Relaxed structures: MgCo6P4

In MgCo6P4, one P atom in 12 (9-fold site) was replaced by C, Cl or As. All runs used one cell of 33 atoms, in which the atoms and the lattice relaxed.

MgCo6P4 (P-6m2), relaxed in BEEF-vdW (VASP):
{"group": "P-6m2", "cell": {"a": 6.578, "c": 3.355}, "sites": [["Co", "3j", 0.535, 0.0701, 0], ["Co", "3k", 0.199, 0.398, 0.5], ["Mg", "1a", 0, 0, 0], ["P", "1c", "1/3", "2/3", 0], ["P", "3k", 0.3737, 0.1869, 0.5]]}

MgCo6P4 (P-6m2), relaxed in r2SCAN+rVV10 (our DFT code):
{"group": "P-6m2", "cell": {"a": 6.482, "c": 3.336}, "sites": [["Co", "3j", 0.5346, 0.0691, 0], ["Co", "3k", 0.1996, 0.3991, 0.5], ["Mg", "1a", 0, 0, 0], ["P", "1c", "1/3", "2/3", 0], ["P", "3k", 0.3722, 0.1861, 0.5]]}

MgCo6P4 (P-6m2), relaxed in HSE06 (our DFT code):
{"group": "P-6m2", "cell": {"a": 6.444, "c": 3.327}, "sites": [["Co", "3j", 0.5315, 0.0631, 0], ["Co", "3k", 0.1986, 0.3971, 0.5], ["Mg", "1a", 0, 0, 0], ["P", "1c", "1/3", "2/3", 0], ["P", "3k", 0.3746, 0.1873, 0.5]]}

C substituting for P (9-fold site) in MgCo6P4 (P-6m2), 1 in 12, relaxed in r2SCAN (our DFT code):
{"group": "R32", "cell": {"a": 11.272, "c": 9.799}, "sites": [["C", "3b", 0, 0, 0.5], ["Co", "9d", 0, 0.8667, 0], ["Co", "9e", 0, 0.2109, 0.5], ["Co", "18f", 0, 0.8696, 0.6428], ["Co", "18f", 0.005, 0.1996, 0.8274], ["Mg", "9e", 0, 0.6597, 0.5], ["P", "6c", 0, 0, 0.1764], ["P", "9d", 0, 0.4808, 0], ["P", "18f", 0.0027, 0.4818, 0.6705]]}

C substituting for P (9-fold site) in MgCo6P4 (P-6m2), 1 in 12, relaxed in PBEsol (our DFT code):
{"group": "R32", "cell": {"a": 11.244, "c": 9.76}, "sites": [["C", "3a", 0, 0, 0], ["Co", "9d", 0, 0.2111, 0], ["Co", "9e", 0, 0.867, 0.5], ["Co", "18f", 0.0001, 0.8698, 0.1424], ["Co", "18f", 0.0053, 0.2, 0.3272], ["Mg", "9d", 0, 0.6588, 0], ["P", "6c", 0, 0, 0.3233], ["P", "9e", 0, 0.4802, 0.5], ["P", "18f", 0.003, 0.4806, 0.1709]]}

C substituting for P (9-fold site) in MgCo6P4 (P-6m2), 1 in 12, relaxed in BEEF-vdW (VASP):
{"group": "R32", "cell": {"a": 11.404, "c": 9.853}, "sites": [["C", "3b", 0, 0, 0.5], ["Co", "9d", 0, 0.8665, 0], ["Co", "9e", 0, 0.2108, 0.5], ["Co", "18f", 0.0001, 0.8696, 0.6432], ["Co", "18f", 0.0049, 0.2001, 0.8273], ["Mg", "9e", 0, 0.6593, 0.5], ["P", "6c", 0, 0, 0.1763], ["P", "9d", 0, 0.4809, 0], ["P", "18f", 0.0028, 0.4812, 0.6706]]}

C substituting for P (9-fold site) in MgCo6P4 (P-6m2), 1 in 12, relaxed in r2SCAN+rVV10 (our DFT code):
{"group": "R32", "cell": {"a": 11.248, "c": 9.776}, "sites": [["C", "3b", 0, 0, 0.5], ["Co", "9d", 0, 0.8668, 0], ["Co", "9e", 0, 0.2108, 0.5], ["Co", "18f", 0.0001, 0.8696, 0.6429], ["Co", "18f", 0.005, 0.1996, 0.8274], ["Mg", "9e", 0, 0.6596, 0.5], ["P", "6c", 0, 0, 0.1764], ["P", "9d", 0, 0.481, 0], ["P", "18f", 0.0027, 0.4817, 0.6705]]}

C substituting for P (9-fold site) in MgCo6P4 (P-6m2), 1 in 12, relaxed in HSE06 (our DFT code):
{"group": "R32", "cell": {"a": 11.209, "c": 9.707}, "sites": [["C", "3a", 0, 0, 0], ["Co", "9d", 0, 0.2104, 0], ["Co", "9e", 0, 0.8658, 0.5], ["Co", "18f", 0.0004, 0.8685, 0.1411], ["Co", "18f", 0.0036, 0.1951, 0.3274], ["Mg", "9d", 0, 0.6589, 0], ["P", "6c", 0, 0, 0.3222], ["P", "9e", 0, 0.4803, 0.5], ["P", "18f", 0.003, 0.4803, 0.1706]]}

Cl substituting for P (9-fold site) in MgCo6P4 (P-6m2), 1 in 12, relaxed in r2SCAN (our DFT code):
{"group": "R32", "cell": {"a": 11.281, "c": 10.057}, "sites": [["Cl", "3a", 0, 0, 0], ["Co", "9d", 0, 0.1994, 0], ["Co", "9e", 0, 0.8665, 0.5], ["Co", "18f", 0.0007, 0.8629, 0.1701], ["Co", "18f", 0.0017, 0.2027, 0.6667], ["Mg", "9d", 0, 0.6653, 0], ["P", "6c", 0, 0, 0.3338], ["P", "9e", 0, 0.4818, 0.5], ["P", "18f", 0.0012, 0.4811, 0.1665]]}

Cl substituting for P (9-fold site) in MgCo6P4 (P-6m2), 1 in 12, relaxed in PBEsol (our DFT code):
{"group": "R32", "cell": {"a": 11.247, "c": 10.002}, "sites": [["Cl", "3b", 0, 0, 0.5], ["Co", "9d", 0, 0.8662, 0], ["Co", "9e", 0, 0.2004, 0.5], ["Co", "18f", 0.0004, 0.8639, 0.668], ["Co", "18f", 0.001, 0.2022, 0.1669], ["Mg", "9e", 0, 0.6651, 0.5], ["P", "6c", 0, 0, 0.1664], ["P", "9d", 0, 0.4798, 0], ["P", "18f", 0.001, 0.4796, 0.6667]]}

Cl substituting for P (9-fold site) in MgCo6P4 (P-6m2), 1 in 12, relaxed in BEEF-vdW (VASP):
{"group": "R32", "cell": {"a": 11.452, "c": 10.072}, "sites": [["Cl", "3b", 0, 0, 0.5], ["Co", "9d", 0, 0.8661, 0], ["Co", "9e", 0, 0.2026, 0.5], ["Co", "18f", 0.0005, 0.8616, 0.6704], ["Co", "18f", 0.0006, 0.2022, 0.1666], ["Mg", "9e", 0, 0.6653, 0.5], ["P", "6c", 0, 0, 0.1665], ["P", "9d", 0, 0.4805, 0], ["P", "18f", 0.0013, 0.4805, 0.6665]]}

Cl substituting for P (9-fold site) in MgCo6P4 (P-6m2), 1 in 12, relaxed in r2SCAN+rVV10 (our DFT code):
{"group": "R32", "cell": {"a": 11.255, "c": 10.031}, "sites": [["Cl", "3a", 0, 0, 0], ["Co", "9d", 0, 0.1995, 0], ["Co", "9e", 0, 0.8665, 0.5], ["Co", "18f", 0.0007, 0.8631, 0.1696], ["Co", "18f", 0.0016, 0.2025, 0.6668], ["Mg", "9d", 0, 0.6652, 0], ["P", "6c", 0, 0, 0.3337], ["P", "9e", 0, 0.4817, 0.5], ["P", "18f", 0.0012, 0.4811, 0.1665]]}

Cl substituting for P (9-fold site) in MgCo6P4 (P-6m2), 1 in 12, relaxed in HSE06 (our DFT code):
{"group": "R32", "cell": {"a": 11.185, "c": 10.047}, "sites": [["Cl", "3b", 0, 0, 0.5], ["Co", "9d", 0, 0.8663, 0], ["Co", "9e", 0, 0.1862, 0.5], ["Co", "18f", 0.0018, 0.8613, 0.676], ["Co", "18f", 0.0046, 0.2051, 0.1671], ["Mg", "9e", 0, 0.6675, 0.5], ["P", "6c", 0, 0, 0.165], ["P", "9d", 0, 0.4823, 0], ["P", "18f", 0.0013, 0.4804, 0.665]]}

As substituting for P (9-fold site) in MgCo6P4 (P-6m2), 1 in 12, relaxed in r2SCAN (our DFT code):
{"group": "R32", "cell": {"a": 11.309, "c": 10.057}, "sites": [["As", "3a", 0, 0, 0], ["Co", "9d", 0, 0.2051, 0], ["Co", "9e", 0, 0.8666, 0.5], ["Co", "18f", 0.0001, 0.8634, 0.1726], ["Co", "18f", 0.0004, 0.2019, 0.3349], ["Mg", "9d", 0, 0.6681, 0], ["P", "6c", 0, 0, 0.3345], ["P", "9e", 0, 0.4805, 0.5], ["P", "18f", 0.0004, 0.4809, 0.1658]]}

As substituting for P (9-fold site) in MgCo6P4 (P-6m2), 1 in 12, relaxed in PBEsol (our DFT code):
{"group": "R32", "cell": {"a": 11.282, "c": 10.008}, "sites": [["As", "3a", 0, 0, 0], ["Co", "9d", 0, 0.205, 0], ["Co", "9e", 0, 0.8664, 0.5], ["Co", "18f", 0.0001, 0.8634, 0.1727], ["Co", "18f", 0.0002, 0.2022, 0.3347], ["Mg", "9d", 0, 0.6684, 0], ["P", "6c", 0, 0, 0.3347], ["P", "9e", 0, 0.4789, 0.5], ["P", "18f", 0.0003, 0.4794, 0.1658]]}

As substituting for P (9-fold site) in MgCo6P4 (P-6m2), 1 in 12, relaxed in BEEF-vdW (VASP):
{"group": "R32", "cell": {"a": 11.458, "c": 10.087}, "sites": [["As", "3b", 0, 0, 0.5], ["Co", "9d", 0, 0.866, 0], ["Co", "9e", 0, 0.2052, 0.5], ["Co", "18f", 0, 0.8626, 0.6732], ["Co", "18f", 0.0002, 0.2023, 0.8349], ["Mg", "9e", 0, 0.6687, 0.5], ["P", "6c", 0, 0, 0.1652], ["P", "9d", 0, 0.4794, 0], ["P", "18f", 0.0003, 0.4801, 0.6657]]}

As substituting for P (9-fold site) in MgCo6P4 (P-6m2), 1 in 12, relaxed in r2SCAN+rVV10 (our DFT code):
{"group": "R32", "cell": {"a": 11.284, "c": 10.033}, "sites": [["As", "3b", 0, 0, 0.5], ["Co", "9d", 0, 0.8667, 0], ["Co", "9e", 0, 0.205, 0.5], ["Co", "18f", 0.0001, 0.8634, 0.6725], ["Co", "18f", 0.0004, 0.2019, 0.8348], ["Mg", "9e", 0, 0.6682, 0.5], ["P", "6c", 0, 0, 0.1655], ["P", "9d", 0, 0.4804, 0], ["P", "18f", 0.0004, 0.4809, 0.6658]]}
